Relaxed structures: Sc3Co2Pd

In Sc3Co2Pd, one Co atom in 8 was replaced by Al, Ni or Zn. All runs used one cell of 24 atoms, in which the atoms and the lattice relaxed.

Sc3Co2Pd (P4/mmm), spin-polarized, relaxed in PBEsol:
{"group": "P4/mmm", "cell": {"a": 3.126, "c": 9.527}, "sites": [["Co", "2h", 0.5, 0.5, 0.1637], ["Pd", "1d", 0.5, 0.5, 0.5], ["Sc", "1a", 0, 0, 0], ["Sc", "2g", 0, 0, 0.3193]]}

Sc3Co2Pd (P4/mmm), spin-polarized, relaxed in HSE06:
{"group": "P4/mmm", "cell": {"a": 3.232, "c": 9.701}, "sites": [["Co", "2h", 0.5, 0.5, 0.167], ["Pd", "1d", 0.5, 0.5, 0.5], ["Sc", "1a", 0, 0, 0], ["Sc", "2g", 0, 0, 0.3231]]}

Al substituting for Co in Sc3Co2Pd (P4/mmm), 1 in 8, spin-polarized, relaxed in r2SCAN:
{"group": "I4mm", "cell": {"a": 6.43, "c": 19.35}, "sites": [["Al", "2a", 0, 0, 0.3292], ["Co", "2a", 0, 0, 0.1696], ["Co", "2a", 0, 0, 0.6651], ["Co", "2a", 0, 0, 0.8337], ["Co", "4b", 0, 0.5, 0.1659], ["Co", "4b", 0, 0.5, 0.3335], ["Pd", "2a", 0, 0, 0.0018], ["Pd", "2a", 0, 0, 0.499], ["Pd", "4b", 0, 0.5, 0.0013], ["Sc", "8c", 0.2441, 0.2441, 0.748], ["Sc", "8c", 0.2452, 0.2452, 0.9129], ["Sc", "8c", 0.2499, 0.2499, 0.5892]]}

Al substituting for Co in Sc3Co2Pd (P4/mmm), 1 in 8, spin-polarized, relaxed in PBEsol:
{"group": "I4mm", "cell": {"a": 6.305, "c": 19.175}, "sites": [["Al", "2a", 0, 0, 0.3283], ["Co", "2a", 0, 0, 0.1712], ["Co", "2a", 0, 0, 0.6659], ["Co", "2a", 0, 0, 0.8326], ["Co", "4b", 0, 0.5, 0.1668], ["Co", "4b", 0, 0.5, 0.3324], ["Pd", "2a", 0, 0, 0.0027], ["Pd", "2a", 0, 0, 0.4985], ["Pd", "4b", 0, 0.5, 0.0013], ["Sc", "8c", 0.2431, 0.2431, 0.7478], ["Sc", "8c", 0.2443, 0.2443, 0.9119], ["Sc", "8c", 0.2498, 0.2498, 0.5903]]}

Al substituting for Co in Sc3Co2Pd (P4/mmm), 1 in 8, spin-polarized, relaxed in r2SCAN+rVV10:
{"group": "I4mm", "cell": {"a": 6.406, "c": 19.279}, "sites": [["Al", "2a", 0, 0, 0.3292], ["Co", "2a", 0, 0, 0.1696], ["Co", "2a", 0, 0, 0.6651], ["Co", "2a", 0, 0, 0.8336], ["Co", "4b", 0, 0.5, 0.1659], ["Co", "4b", 0, 0.5, 0.3335], ["Pd", "2a", 0, 0, 0.0019], ["Pd", "2a", 0, 0, 0.4991], ["Pd", "4b", 0, 0.5, 0.0013], ["Sc", "8c", 0.2441, 0.2441, 0.748], ["Sc", "8c", 0.2452, 0.2452, 0.9129], ["Sc", "8c", 0.2499, 0.2499, 0.5891]]}

Al substituting for Co in Sc3Co2Pd (P4/mmm), 1 in 8, spin-polarized, relaxed in HSE06:
{"group": "I4mm", "cell": {"a": 6.492, "c": 19.577}, "sites": [["Al", "2a", 0, 0, 0.3304], ["Co", "2a", 0, 0, 0.1687], ["Co", "2a", 0, 0, 0.665], ["Co", "2a", 0, 0, 0.8339], ["Co", "4b", 0, 0.5, 0.1656], ["Co", "4b", 0, 0.5, 0.3338], ["Pd", "2a", 0, 0, 0.0012], ["Pd", "2a", 0, 0, 0.4989], ["Pd", "4b", 0, 0.5, 0.0011], ["Sc", "8c", 0.2449, 0.2449, 0.7481], ["Sc", "8c", 0.2458, 0.2458, 0.9139], ["Sc", "8c", 0.25, 0.25, 0.0882]]}

Ni substituting for Co in Sc3Co2Pd (P4/mmm), 1 in 8, spin-polarized, relaxed in r2SCAN:
{"group": "I4mm", "cell": {"a": 6.399, "c": 19.207}, "sites": [["Co", "2a", 0, 0, 0.1669], ["Co", "2a", 0, 0, 0.6671], ["Co", "2a", 0, 0, 0.8332], ["Co", "4b", 0, 0.5, 0.1672], ["Co", "4b", 0, 0.5, 0.333], ["Ni", "2a", 0, 0, 0.3331], ["Pd", "2a", 0, 0, 0.0001], ["Pd", "2a", 0, 0, 0.4996], ["Pd", "4b", 0, 0.5, 0.4998], ["Sc", "8c", 0.2483, 0.2483, 0.7496], ["Sc", "8c", 0.2491, 0.2491, 0.9111], ["Sc", "8c", 0.2497, 0.2497, 0.0893]]}

Ni substituting for Co in Sc3Co2Pd (P4/mmm), 1 in 8, spin-polarized, relaxed in PBEsol:
{"group": "I4mm", "cell": {"a": 6.245, "c": 19.15}, "sites": [["Co", "2a", 0, 0, 0.1682], ["Co", "2a", 0, 0, 0.6688], ["Co", "2a", 0, 0, 0.8319], ["Co", "4b", 0, 0.5, 0.1685], ["Co", "4b", 0, 0.5, 0.332], ["Ni", "2a", 0, 0, 0.3301], ["Pd", "2a", 0, 0, 0.5005], ["Pd", "2a", 0, 0, 0.9997], ["Pd", "4b", 0, 0.5, 0.5], ["Sc", "8c", 0.2488, 0.2488, 0.7496], ["Sc", "8c", 0.2492, 0.2492, 0.9099], ["Sc", "8c", 0.25, 0.25, 0.0905]]}

Ni substituting for Co in Sc3Co2Pd (P4/mmm), 1 in 8, spin-polarized, relaxed in r2SCAN+rVV10:
{"group": "I4mm", "cell": {"a": 6.375, "c": 19.131}, "sites": [["Co", "2a", 0, 0, 0.167], ["Co", "2a", 0, 0, 0.6671], ["Co", "2a", 0, 0, 0.8332], ["Co", "4b", 0, 0.5, 0.1672], ["Co", "4b", 0, 0.5, 0.333], ["Ni", "2a", 0, 0, 0.333], ["Pd", "2a", 0, 0, 0.0001], ["Pd", "2a", 0, 0, 0.4997], ["Pd", "4b", 0, 0.5, 0.4998], ["Sc", "8c", 0.2484, 0.2484, 0.7496], ["Sc", "8c", 0.2491, 0.2491, 0.9111], ["Sc", "8c", 0.2497, 0.2497, 0.0893]]}

Ni substituting for Co in Sc3Co2Pd (P4/mmm), 1 in 8, spin-polarized, relaxed in HSE06:
{"group": "I4mm", "cell": {"a": 6.461, "c": 19.402}, "sites": [["Co", "2a", 0, 0, 0.1667], ["Co", "2a", 0, 0, 0.6667], ["Co", "2a", 0, 0, 0.8336], ["Co", "4b", 0, 0.5, 0.1668], ["Co", "4b", 0, 0.5, 0.3334], ["Ni", "2a", 0, 0, 0.3342], ["Pd", "2a", 0, 0, 0.4991], ["Pd", "2a", 0, 0, 0], ["Pd", "4b", 0, 0.5, 0.4996], ["Sc", "8c", 0.248, 0.248, 0.7497], ["Sc", "8c", 0.2492, 0.2492, 0.912], ["Sc", "8c", 0.2496, 0.2496, 0.0884]]}

Zn substituting for Co in Sc3Co2Pd (P4/mmm), 1 in 8, spin-polarized, relaxed in r2SCAN:
{"group": "I4mm", "cell": {"a": 6.412, "c": 19.353}, "sites": [["Co", "2a", 0, 0, 0.1676], ["Co", "2a", 0, 0, 0.6662], ["Co", "2a", 0, 0, 0.8337], ["Co", "4b", 0, 0.5, 0.1666], ["Co", "4b", 0, 0.5, 0.3336], ["Pd", "2a", 0, 0, 0.0008], ["Pd", "2a", 0, 0, 0.5014], ["Pd", "4b", 0, 0.5, 0.0008], ["Sc", "8c", 0.2453, 0.2453, 0.7484], ["Sc", "8c", 0.2468, 0.2468, 0.9124], ["Sc", "8c", 0.25, 0.25, 0.0893], ["Zn", "2a", 0, 0, 0.3281]]}

Zn substituting for Co in Sc3Co2Pd (P4/mmm), 1 in 8, spin-polarized, relaxed in PBEsol:
{"group": "I4mm", "cell": {"a": 6.289, "c": 19.158}, "sites": [["Co", "2a", 0, 0, 0.1684], ["Co", "2a", 0, 0, 0.6675], ["Co", "2a", 0, 0, 0.8326], ["Co", "4b", 0, 0.5, 0.1675], ["Co", "4b", 0, 0.5, 0.3326], ["Pd", "2a", 0, 0, 0.0012], ["Pd", "2a", 0, 0, 0.5009], ["Pd", "4b", 0, 0.5, 0.0008], ["Sc", "8c", 0.245, 0.245, 0.7485], ["Sc", "8c", 0.2461, 0.2461, 0.9112], ["Sc", "8c", 0.2499, 0.2499, 0.5903], ["Zn", "2a", 0, 0, 0.3279]]}

Zn substituting for Co in Sc3Co2Pd (P4/mmm), 1 in 8, spin-polarized, relaxed in r2SCAN+rVV10:
{"group": "I4mm", "cell": {"a": 6.387, "c": 19.279}, "sites": [["Co", "2a", 0, 0, 0.1676], ["Co", "2a", 0, 0, 0.6662], ["Co", "2a", 0, 0, 0.8336], ["Co", "4b", 0, 0.5, 0.1666], ["Co", "4b", 0, 0.5, 0.3336], ["Pd", "2a", 0, 0, 0.001], ["Pd", "2a", 0, 0, 0.5013], ["Pd", "4b", 0, 0.5, 0.0008], ["Sc", "8c", 0.2454, 0.2454, 0.7484], ["Sc", "8c", 0.2469, 0.2469, 0.9124], ["Sc", "8c", 0.25, 0.25, 0.5893], ["Zn", "2a", 0, 0, 0.3281]]}

Zn substituting for Co in Sc3Co2Pd (P4/mmm), 1 in 8, spin-polarized, relaxed in HSE06 (doubtful):
{"group": "I4mm", "cell": {"a": 6.494, "c": 19.581}, "sites": [["Co", "2a", 0, 0, 0.1669], ["Co", "2a", 0, 0, 0.6656], ["Co", "2a", 0, 0, 0.8343], ["Co", "4b", 0, 0.5, 0.1664], ["Co", "4b", 0, 0.5, 0.3337], ["Pd", "2a", 0, 0, 0.001], ["Pd", "2a", 0, 0, 0.5005], ["Pd", "4b", 0, 0.5, 0.4998], ["Sc", "8c", 0.2443, 0.2443, 0.7478], ["Sc", "8c", 0.2455, 0.2455, 0.9145], ["Sc", "8c", 0.25, 0.25, 0.5881], ["Zn", "2a", 0, 0, 0.3303]]}
